Relaxed structures: SrMg3Cu8

In SrMg3Cu8, one Mg atom in 9 (next to 12 Cu and 4 Mg) was replaced by Mn or Cd. All runs used one cell of 36 atoms, in which the atoms and the lattice relaxed.

SrMg3Cu8 (P3m1), relaxed in r2SCAN:
{"group": "P3m1", "cell": {"a": 5.023, "c": 8.407}, "sites": [["Cu", "1c", "2/3", "1/3", 0.0686], ["Cu", "1c", "2/3", "1/3", 0.5685], ["Cu", "3d", 0.0042, 0.5021, 0.8011], ["Cu", "3d", 0.3358, 0.1679, 0.3245], ["Mg", "1a", 0, 0, 0.6049], ["Mg", "1b", "1/3", "2/3", 0.1638], ["Mg", "1b", "1/3", "2/3", 0.5092], ["Sr", "1a", 0, 0, 0.9982]]}

SrMg3Cu8 (P3m1), relaxed in PBEsol:
{"group": "P3m1", "cell": {"a": 5.0, "c": 8.33}, "sites": [["Cu", "1b", "1/3", "2/3", 0.4316], ["Cu", "1b", "1/3", "2/3", 0.9319], ["Cu", "3d", 0.1676, 0.3352, 0.6761], ["Cu", "3d", 0.5021, 0.0041, 0.197], ["Mg", "1a", 0, 0, 0.3925], ["Mg", "1c", "2/3", "1/3", 0.4917], ["Mg", "1c", "2/3", "1/3", 0.8415], ["Sr", "1a", 0, 0, 0.0012]]}

SrMg3Cu8 (P3m1), relaxed in r2SCAN+rVV10:
{"group": "P3m1", "cell": {"a": 5.005, "c": 8.357}, "sites": [["Cu", "1b", "1/3", "2/3", 0.0683], ["Cu", "1b", "1/3", "2/3", 0.5689], ["Cu", "3d", 0.1679, 0.3357, 0.3243], ["Cu", "3d", 0.5022, 0.0044, 0.8019], ["Mg", "1a", 0, 0, 0.6054], ["Mg", "1c", "2/3", "1/3", 0.162], ["Mg", "1c", "2/3", "1/3", 0.5087], ["Sr", "1a", 0, 0, 0.9984]]}

SrMg3Cu8 (P3m1), relaxed in HSE06:
{"group": "P3m1", "cell": {"a": 5.095, "c": 8.541}, "sites": [["Cu", "1b", "1/3", "2/3", 0.0686], ["Cu", "1b", "1/3", "2/3", 0.5684], ["Cu", "3d", 0.1678, 0.3355, 0.3247], ["Cu", "3d", 0.5021, 0.0042, 0.8008], ["Mg", "1a", 0, 0, 0.6036], ["Mg", "1c", "2/3", "1/3", 0.1653], ["Mg", "1c", "2/3", "1/3", 0.5106], ["Sr", "1a", 0, 0, 0.9972]]}

Mn substituting for Mg (next to 12 Cu and 4 Mg) in SrMg3Cu8 (P3m1), 1 in 9, spin-polarized, relaxed in r2SCAN:
{"group": "P31m", "cell": {"a": 8.682, "c": 8.401}, "sites": [["Cu", "3c", 0, 0.501, 0.3242], ["Cu", "3c", 0, 0.6654, 0.0688], ["Cu", "3c", 0, 0.6668, 0.5677], ["Cu", "3c", 0, 0.8358, 0.7964], ["Cu", "6d", 0.1648, 0.8329, 0.3255], ["Cu", "6d", 0.1681, 0.6657, 0.8009], ["Mg", "1a", 0, 0, 0.1744], ["Mg", "2b", "1/3", "2/3", 0.1638], ["Mg", "2b", "1/3", "2/3", 0.5098], ["Mg", "3c", 0, 0.3295, 0.6043], ["Mn", "1a", 0, 0, 0.5136], ["Sr", "3c", 0, 0.331, 0.9977]]}

Mn substituting for Mg (next to 12 Cu and 4 Mg) in SrMg3Cu8 (P3m1), 1 in 9, spin-polarized, relaxed in PBEsol:
{"group": "P31m", "cell": {"a": 8.638, "c": 8.309}, "sites": [["Cu", "3c", 0, 0.5006, 0.3234], ["Cu", "3c", 0, 0.6654, 0.068], ["Cu", "3c", 0, 0.6671, 0.5673], ["Cu", "3c", 0, 0.836, 0.797], ["Cu", "6d", 0.1649, 0.8335, 0.3251], ["Cu", "6d", 0.1679, 0.6652, 0.8026], ["Mg", "1a", 0, 0, 0.1735], ["Mg", "2b", "1/3", "2/3", 0.1584], ["Mg", "2b", "1/3", "2/3", 0.5092], ["Mg", "3c", 0, 0.3276, 0.6063], ["Mn", "1a", 0, 0, 0.5156], ["Sr", "3c", 0, 0.3303, 0.998]]}

Mn substituting for Mg (next to 12 Cu and 4 Mg) in SrMg3Cu8 (P3m1), 1 in 9, spin-polarized, relaxed in r2SCAN+rVV10:
{"group": "P31m", "cell": {"a": 8.65, "c": 8.348}, "sites": [["Cu", "3c", 0, 0.1641, 0.2024], ["Cu", "3c", 0, 0.333, 0.432], ["Cu", "3c", 0, 0.3343, 0.9317], ["Cu", "3c", 0, 0.499, 0.676], ["Cu", "6d", 0.1648, 0.3318, 0.6748], ["Cu", "6d", 0.1682, 0.5025, 0.1984], ["Mg", "1a", 0, 0, 0.8281], ["Mg", "2b", "1/3", "2/3", 0.4907], ["Mg", "2b", "1/3", "2/3", 0.8379], ["Mg", "3c", 0, 0.6704, 0.3953], ["Mn", "1a", 0, 0, 0.4873], ["Sr", "3c", 0, 0.6688, 0.002]]}

Mn substituting for Mg (next to 12 Cu and 4 Mg) in SrMg3Cu8 (P3m1), 1 in 9, spin-polarized, relaxed in HSE06:
{"group": "P31m", "cell": {"a": 8.814, "c": 8.537}, "sites": [["Cu", "3c", 0, 0.1643, 0.2024], ["Cu", "3c", 0, 0.3331, 0.4323], ["Cu", "3c", 0, 0.3342, 0.9315], ["Cu", "3c", 0, 0.4991, 0.6755], ["Cu", "6d", 0.1651, 0.3323, 0.6746], ["Cu", "6d", 0.1683, 0.5022, 0.1994], ["Mg", "1a", 0, 0, 0.8278], ["Mg", "2b", "1/3", "2/3", 0.4889], ["Mg", "2b", "1/3", "2/3", 0.8344], ["Mg", "3c", 0, 0.6694, 0.3968], ["Mn", "1a", 0, 0, 0.487], ["Sr", "3c", 0, 0.6681, 0.0028]]}

Cd substituting for Mg (next to 12 Cu and 4 Mg) in SrMg3Cu8 (P3m1), 1 in 9, relaxed in r2SCAN:
{"group": "P31m", "cell": {"a": 8.701, "c": 8.414}, "sites": [["Cd", "1a", 0, 0, 0.51], ["Cu", "3c", 0, 0.1653, 0.802], ["Cu", "3c", 0, 0.3324, 0.068], ["Cu", "3c", 0, 0.3354, 0.5685], ["Cu", "3c", 0, 0.4992, 0.3245], ["Cu", "6d", 0.1661, 0.335, 0.3236], ["Cu", "6d", 0.169, 0.5022, 0.8013], ["Mg", "1a", 0, 0, 0.1684], ["Mg", "2b", "1/3", "2/3", 0.1646], ["Mg", "2b", "1/3", "2/3", 0.51], ["Mg", "3c", 0, 0.6688, 0.6037], ["Sr", "3c", 0, 0.6665, 0.998]]}

Cd substituting for Mg (next to 12 Cu and 4 Mg) in SrMg3Cu8 (P3m1), 1 in 9, relaxed in PBEsol:
{"group": "P31m", "cell": {"a": 8.658, "c": 8.337}, "sites": [["Cd", "1a", 0, 0, 0.5091], ["Cu", "3c", 0, 0.5005, 0.3238], ["Cu", "3c", 0, 0.6648, 0.5683], ["Cu", "3c", 0, 0.6675, 0.0674], ["Cu", "3c", 0, 0.8348, 0.8035], ["Cu", "6d", 0.1662, 0.8315, 0.3231], ["Cu", "6d", 0.1689, 0.6667, 0.8031], ["Mg", "1a", 0, 0, 0.1639], ["Mg", "2b", "1/3", "2/3", 0.1594], ["Mg", "2b", "1/3", "2/3", 0.509], ["Mg", "3c", 0, 0.3308, 0.6061], ["Sr", "3c", 0, "1/3", 0.9986]]}

Cd substituting for Mg (next to 12 Cu and 4 Mg) in SrMg3Cu8 (P3m1), 1 in 9, relaxed in r2SCAN+rVV10:
{"group": "P31m", "cell": {"a": 8.668, "c": 8.363}, "sites": [["Cd", "1a", 0, 0, 0.4906], ["Cu", "3c", 0, 0.1651, 0.1973], ["Cu", "3c", 0, 0.3323, 0.9324], ["Cu", "3c", 0, 0.3352, 0.4312], ["Cu", "3c", 0, 0.4992, 0.6757], ["Cu", "6d", 0.166, 0.3348, 0.6766], ["Cu", "6d", 0.1691, 0.5023, 0.198], ["Mg", "1a", 0, 0, 0.8335], ["Mg", "2b", "1/3", "2/3", 0.4906], ["Mg", "2b", "1/3", "2/3", 0.8371], ["Mg", "3c", 0, 0.6687, 0.3958], ["Sr", "3c", 0, 0.6665, 0.0017]]}

Cd substituting for Mg (next to 12 Cu and 4 Mg) in SrMg3Cu8 (P3m1), 1 in 9, relaxed in HSE06:
{"group": "P31m", "cell": {"a": 8.826, "c": 8.545}, "sites": [["Cd", "1a", 0, 0, 0.5114], ["Cu", "3c", 0, 0.5006, 0.3245], ["Cu", "3c", 0, 0.6645, 0.5683], ["Cu", "3c", 0, 0.6677, 0.0678], ["Cu", "3c", 0, 0.8346, 0.8014], ["Cu", "6d", 0.1661, 0.8312, 0.3238], ["Cu", "6d", 0.169, 0.6667, 0.8011], ["Mg", "1a", 0, 0, 0.1705], ["Mg", "2b", "1/3", "2/3", 0.1661], ["Mg", "2b", "1/3", "2/3", 0.5115], ["Mg", "3c", 0, 0.3309, 0.6022], ["Sr", "3c", 0, 0.3334, 0.9972]]}
